Hexagonal Sc6Sb2P from first principles

The starting structure is a calculated one from the Alexandria database (agm003268441).

How was it computed?
Structure relaxed by r2SCAN in our DFT code. Relaxed separately: PBEsol (our DFT code), the machine-learned potential PET-OMat-S and the hybrid HSE06 (our DFT code).

Computing times, on virtual CPUs of a shared AMD EPYC server
Method | k-points | One run
r2SCAN (our DFT code) | 5×5×9 | 62 s on 1 CPU
r2SCAN (VASP) | 5×5×9 | not given
PBEsol (our DFT code) | 5×5×9 | 38 s on 1 CPU
OFR2 (VASP) | 5×5×9 | not given
r2SCAN+D3(BJ)-ATM (our DFT code) | 5×5×9 | 41 s on 1 CPU
HSE06 (our DFT code) | 5×5×9 | 1.8 min on 6 CPUs
PET-OMat-S | n/a | under 1 s on 1 CPU
One run is the wall time to compute the 9-atom cell from scratch, at fixed geometry with those k-points, plus any analysis of its bands, orbitals and charges, which differs between methods.

The formation energy's elemental references include orthorhombic P. HSE06 tends to make a metal's bands too wide and its moments too large, so a GGA is often nearer to measurement. The density of states is a broadened average over interpolated bands, and can be 20% or more from the value at the Fermi level itself. The k-mesh alone can make changes of about 3% in the density of states, so its trend here is hardly resolved.

What does the calculation predict?
Property | Method and value
Formation energy (eV/atom) | r2SCAN gives −0.995, PBEsol gives −0.941, PET-OMat-S gives −0.867, HSE06 gives −0.993
Bulk modulus (GPa) | PBEsol gives 89, PET-OMat-S gives 81, HSE06 gives 89
Density of states within 0.4 eV of E_F (states/eV per atom) | r2SCAN gives 1.06, PBEsol gives 1.21, HSE06 gives 0.75
Shear modulus (GPa) | PBEsol gives 56, PET-OMat-S gives 50, HSE06 gives 63

What is known of its stability?
At 0 K, PBEsol finds no imaginary vibration at the zone centre.

Where are the atoms?
{"space_group": "P-62m (No. 189)", "abc_angstrom": [7.576, 7.576, 3.904], "angles": [90, 90, 120], "sites": [["P", "1b", 0, 0, 0.5], ["Sc", "3f", 0, 0.2414, 0], ["Sc", "3g", 0, 0.6085, 0.5], ["Sb", "2c", 0.3333, 0.6667, 0]]}